Relaxed structures: SnZnO2

Hydrostatic pressure was applied to SnZnO2. The atoms and the lattice relaxed at each pressure.

SnZnO2 (P4mm), unstable to distortion according to a learned potential, relaxed in LDA (SIESTA):
{"group": "P4mm", "cell": {"a": 3.829, "c": 4.307}, "sites": [["O", "2c", 0, 0.5, 0.4664], ["Sn", "1b", 0.5, 0.5, 0.7277], ["Zn", "1a", 0, 0, 0.3394]]}

SnZnO2 (P4mm), at 1.5 GPa, relaxed in r2SCAN+rVV10 (our DFT code):
{"group": "P4mm", "cell": {"a": 3.803, "c": 4.356}, "sites": [["O", "2c", 0, 0.5, 0.4717], ["Sn", "1b", 0.5, 0.5, 0.7205], ["Zn", "1a", 0, 0, 0.3362]]}

SnZnO2 (P4mm), at 1.5 GPa, relaxed in rVV10 (our DFT code):
{"group": "P4mm", "cell": {"a": 3.906, "c": 4.299}, "sites": [["O", "2c", 0, 0.5, 0.467], ["Sn", "1b", 0.5, 0.5, 0.7284], ["Zn", "1a", 0, 0, 0.3376]]}

SnZnO2 (P4mm), at 1.5 GPa, relaxed in LDA (SIESTA):
{"group": "P4mm", "cell": {"a": 3.819, "c": 4.109}, "sites": [["O", "2c", 0, 0.5, 0.4651], ["Sn", "1b", 0.5, 0.5, 0.7394], ["Zn", "1a", 0, 0, 0.3305]]}

SnZnO2 (P4mm), at 3 GPa, relaxed in r2SCAN+rVV10 (our DFT code):
{"group": "P4mm", "cell": {"a": 3.789, "c": 4.217}, "sites": [["O", "2c", 0, 0.5, 0.4717], ["Sn", "1b", 0.5, 0.5, 0.7283], ["Zn", "1a", 0, 0, 0.3283]]}

SnZnO2 (P4mm), at 3 GPa, relaxed in rVV10 (our DFT code):
{"group": "P4mm", "cell": {"a": 3.895, "c": 4.148}, "sites": [["O", "2c", 0, 0.5, 0.466], ["Sn", "1b", 0.5, 0.5, 0.7371], ["Zn", "1a", 0, 0, 0.3309]]}

SnZnO2 (P4mm), at 3 GPa, relaxed in LDA (SIESTA):
{"group": "P4mm", "cell": {"a": 3.81, "c": 3.96}, "sites": [["O", "2c", 0, 0.5, 0.4639], ["Sn", "1b", 0.5, 0.5, 0.7493], ["Zn", "1a", 0, 0, 0.3228]]}

SnZnO2 (P4mm), at 4.5 GPa, relaxed in r2SCAN+rVV10 (our DFT code):
{"group": "P4mm", "cell": {"a": 3.776, "c": 4.113}, "sites": [["O", "2c", 0, 0.5, 0.4718], ["Sn", "1b", 0.5, 0.5, 0.7345], ["Zn", "1a", 0, 0, 0.3218]]}

SnZnO2 (P4mm), at 4.5 GPa, relaxed in rVV10 (our DFT code):
{"group": "P4mm", "cell": {"a": 3.885, "c": 4.038}, "sites": [["O", "2c", 0, 0.5, 0.4653], ["Sn", "1b", 0.5, 0.5, 0.744], ["Zn", "1a", 0, 0, 0.3255]]}

SnZnO2 (P4mm), at 4.5 GPa, relaxed in LDA (SIESTA):
{"group": "P4mm", "cell": {"a": 3.802, "c": 3.845}, "sites": [["O", "2c", 0, 0.5, 0.4628], ["Sn", "1b", 0.5, 0.5, 0.7578], ["Zn", "1a", 0, 0, 0.3165]]}

SnZnO2 (P4mm), at 6 GPa, relaxed in r2SCAN+rVV10 (our DFT code):
{"group": "P4mm", "cell": {"a": 3.765, "c": 4.029}, "sites": [["O", "2c", 0, 0.5, 0.472], ["Sn", "1b", 0.5, 0.5, 0.7398], ["Zn", "1a", 0, 0, 0.3161]]}

SnZnO2 (P4mm), at 6 GPa, relaxed in rVV10 (our DFT code):
{"group": "P4mm", "cell": {"a": 3.876, "c": 3.949}, "sites": [["O", "2c", 0, 0.5, 0.4647], ["Sn", "1b", 0.5, 0.5, 0.7498], ["Zn", "1a", 0, 0, 0.3208]]}

SnZnO2 (P4mm), at 6 GPa, relaxed in LDA (SIESTA) (doubtful: it relaxed to a cell whose proportions differ from the given one's by over 8%):
{"group": "P4mm", "cell": {"a": 3.795, "c": 3.756}, "sites": [["O", "2c", 0, 0.5, 0.462], ["Sn", "1b", 0.5, 0.5, 0.7647], ["Zn", "1a", 0, 0, 0.3113]]}
